Relaxed structures: In3Al

In In3Al, every In atom was replaced by Ga, Cd, Sn or Tl. Each began in the structure of In3Al, and the atoms and the lattice relaxed within its symmetry.

In3Al (P-6m2), unstable to distortion according to a learned potential, relaxed in PBE (Quantum ESPRESSO):
{"group": "P-6m2", "cell": {"a": 3.279, "c": 10.619}, "sites": [["Al", "1f", "2/3", "1/3", 0.5], ["In", "1e", "2/3", "1/3", 0], ["In", "2h", "1/3", "2/3", 0.2697]]}

Ga3Al (P-6m2), unstable to distortion according to a learned potential, relaxed in PBE (Quantum ESPRESSO):
{"group": "P-6m2", "cell": {"a": 2.903, "c": 10.059}, "sites": [["Al", "1f", "2/3", "1/3", 0.5], ["Ga", "1e", "2/3", "1/3", 0], ["Ga", "2h", "1/3", "2/3", 0.2564]]}

Sn3Al (P-6m2), unstable to distortion according to a learned potential, relaxed in PBE (Quantum ESPRESSO):
{"group": "P-6m2", "cell": {"a": 3.253, "c": 11.088}, "sites": [["Al", "1f", "2/3", "1/3", 0.5], ["Sn", "1e", "2/3", "1/3", 0], ["Sn", "2h", "1/3", "2/3", 0.2689]]}

Tl3Al (P-6m2), unstable to distortion according to a learned potential, relaxed in PBE (Quantum ESPRESSO):
{"group": "P-6m2", "cell": {"a": 3.436, "c": 10.961}, "sites": [["Al", "1f", "2/3", "1/3", 0.5], ["Tl", "1e", "2/3", "1/3", 0], ["Tl", "2h", "1/3", "2/3", 0.2775]]}

Cd3Al (P-6m2), held on the lattice of In3Al, relaxed in PBE (Quantum ESPRESSO):
{"group": "P-6m2", "cell": {"a": 3.279, "c": 10.622}, "sites": [["Al", "1f", "2/3", "1/3", 0.5], ["Cd", "1e", "2/3", "1/3", 0], ["Cd", "2h", "1/3", "2/3", 0.2584]]}
